Relaxed structures: RbBSe3

Biaxial strain was applied to RbBSe3 in the (100) plane. Positive strain is tensile. The atoms and the rest of the lattice relaxed, so that the only stress is the imposed one.

RbBSe3 (P21/c), relaxed in r2SCAN (VASP):
{"group": "P2_1/c", "cell": {"a": 7.358, "b": 12.502, "c": 6.224, "beta": 104.57}, "sites": [["B", "4e", 0.2964, 0.2309, 0.3121], ["Rb", "4e", 0.258, 0.5774, 0.2062], ["Se", "4e", 0.0589, 0.1792, 0.8193], ["Se", "4e", 0.1979, 0.0903, 0.1577], ["Se", "4e", 0.4563, 0.1948, 0.6236]]}

RbBSe3 (P21/c), relaxed in PBE (CP2K):
{"group": "P2_1/c", "cell": {"a": 7.514, "b": 12.774, "c": 6.309, "beta": 104.97}, "sites": [["B", "4e", 0.293, 0.2325, 0.3105], ["Rb", "4e", 0.259, 0.5773, 0.213], ["Se", "4e", 0.0589, 0.1789, 0.8161], ["Se", "4e", 0.1955, 0.0929, 0.1612], ["Se", "4e", 0.4519, 0.1967, 0.6217]]}

RbBSe3 (P21/c), -0.8% biaxial strain in the (100) plane, relaxed in r2SCAN (VASP):
{"group": "P2_1/c", "cell": {"a": 7.394, "b": 12.404, "c": 6.174, "beta": 104.44}, "sites": [["B", "4e", 0.2976, 0.23, 0.3164], ["Rb", "4e", 0.2565, 0.5781, 0.2054], ["Se", "4e", 0.0605, 0.1796, 0.822], ["Se", "4e", 0.2001, 0.0885, 0.1604], ["Se", "4e", 0.4568, 0.1937, 0.6292]]}

RbBSe3 (P21/c), -0.8% biaxial strain in the (100) plane, relaxed in PBEsol (GPAW):
{"group": "P2_1/c", "cell": {"a": 7.257, "b": 12.17, "c": 6.11, "beta": 105.07}, "sites": [["B", "4e", 0.2972, 0.2289, 0.3181], ["Rb", "4e", 0.2573, 0.5772, 0.2065], ["Se", "4e", 0.0536, 0.1819, 0.8186], ["Se", "4e", 0.199, 0.0854, 0.159], ["Se", "4e", 0.4594, 0.1914, 0.6353]]}

RbBSe3 (P21/c), -0.8% biaxial strain in the (100) plane, relaxed in PBE (CP2K):
{"group": "P2_1/c", "cell": {"a": 7.557, "b": 12.671, "c": 6.258, "beta": 104.95}, "sites": [["B", "4e", 0.2937, 0.2315, 0.3149], ["Rb", "4e", 0.2579, 0.5779, 0.2124], ["Se", "4e", 0.0599, 0.1795, 0.8185], ["Se", "4e", 0.197, 0.0912, 0.1637], ["Se", "4e", 0.4519, 0.1957, 0.6278]]}

RbBSe3 (P21/c), +0.8% biaxial strain in the (100) plane, relaxed in r2SCAN (VASP):
{"group": "P2_1/c", "cell": {"a": 7.322, "b": 12.604, "c": 6.274, "beta": 104.64}, "sites": [["B", "4e", 0.2951, 0.2317, 0.307], ["Rb", "4e", 0.2594, 0.5767, 0.2072], ["Se", "4e", 0.0573, 0.1788, 0.8159], ["Se", "4e", 0.1956, 0.092, 0.1543], ["Se", "4e", 0.4557, 0.1959, 0.6169]]}

RbBSe3 (P21/c), +0.8% biaxial strain in the (100) plane, relaxed in PBEsol (GPAW):
{"group": "P2_1/c", "cell": {"a": 7.179, "b": 12.367, "c": 6.209, "beta": 105.36}, "sites": [["B", "4e", 0.2946, 0.2308, 0.3101], ["Rb", "4e", 0.2602, 0.5754, 0.208], ["Se", "4e", 0.0497, 0.1812, 0.8138], ["Se", "4e", 0.1945, 0.089, 0.1542], ["Se", "4e", 0.4585, 0.1937, 0.6246]]}

RbBSe3 (P21/c), +0.8% biaxial strain in the (100) plane, relaxed in PBE (CP2K):
{"group": "P2_1/c", "cell": {"a": 7.476, "b": 12.875, "c": 6.359, "beta": 105.0}, "sites": [["B", "4e", 0.2921, 0.2334, 0.3056], ["Rb", "4e", 0.2599, 0.577, 0.2138], ["Se", "4e", 0.0579, 0.1782, 0.8133], ["Se", "4e", 0.1938, 0.0947, 0.1582], ["Se", "4e", 0.4516, 0.1977, 0.6151]]}

RbBSe3 (P21/c), +1.6% biaxial strain in the (100) plane, relaxed in r2SCAN (VASP):
{"group": "P2_1/c", "cell": {"a": 7.289, "b": 12.704, "c": 6.324, "beta": 104.73}, "sites": [["B", "4e", 0.2942, 0.2326, 0.3028], ["Rb", "4e", 0.2606, 0.5763, 0.2083], ["Se", "4e", 0.0562, 0.1783, 0.8133], ["Se", "4e", 0.1938, 0.0937, 0.1516], ["Se", "4e", 0.4553, 0.1969, 0.6113]]}

RbBSe3 (P21/c), +1.6% biaxial strain in the (100) plane, relaxed in PBEsol (GPAW):
{"group": "P2_1/c", "cell": {"a": 7.141, "b": 12.465, "c": 6.258, "beta": 105.36}, "sites": [["B", "4e", 0.2929, 0.2317, 0.3044], ["Rb", "4e", 0.2618, 0.5748, 0.2088], ["Se", "4e", 0.0476, 0.1806, 0.8104], ["Se", "4e", 0.1919, 0.0907, 0.1505], ["Se", "4e", 0.4574, 0.1948, 0.617]]}

RbBSe3 (P21/c), +1.6% biaxial strain in the (100) plane, relaxed in PBE (CP2K):
{"group": "P2_1/c", "cell": {"a": 7.441, "b": 12.977, "c": 6.409, "beta": 105.04}, "sites": [["B", "4e", 0.2913, 0.2343, 0.3008], ["Rb", "4e", 0.2607, 0.577, 0.2147], ["Se", "4e", 0.0571, 0.1775, 0.8103], ["Se", "4e", 0.1922, 0.0964, 0.1552], ["Se", "4e", 0.4514, 0.1986, 0.6087]]}

RbBSe3 (P21/c), +1.6% biaxial strain in the (100) plane, other dimensions held, relaxed in r2SCAN (VASP):
{"group": "P2_1/c", "cell": {"a": 7.366, "b": 12.704, "c": 6.324, "beta": 104.79}, "sites": [["B", "4e", 0.293, 0.2326, 0.3019], ["Rb", "4e", 0.2604, 0.5772, 0.2085], ["Se", "4e", 0.0575, 0.178, 0.8121], ["Se", "4e", 0.193, 0.0938, 0.1511], ["Se", "4e", 0.4527, 0.1971, 0.6106]]}

RbBSe3 (P21/c), +1.6% biaxial strain in the (100) plane, other dimensions held, relaxed in PBEsol (GPAW):
{"group": "P2_1/c", "cell": {"a": 7.225, "b": 12.465, "c": 6.258, "beta": 105.42}, "sites": [["B", "4e", 0.2916, 0.2318, 0.3031], ["Rb", "4e", 0.2614, 0.5757, 0.2093], ["Se", "4e", 0.0492, 0.1803, 0.8089], ["Se", "4e", 0.191, 0.0908, 0.1497], ["Se", "4e", 0.4545, 0.1951, 0.6159]]}

RbBSe3 (P21/c), +1.6% biaxial strain in the (100) plane, other dimensions held, relaxed in PBE (CP2K):
{"group": "P2_1/c", "cell": {"a": 7.523, "b": 12.977, "c": 6.409, "beta": 105.22}, "sites": [["B", "4e", 0.2907, 0.2343, 0.3006], ["Rb", "4e", 0.26, 0.5778, 0.2151], ["Se", "4e", 0.0589, 0.1773, 0.8092], ["Se", "4e", 0.1919, 0.0964, 0.1549], ["Se", "4e", 0.4492, 0.1988, 0.609]]}
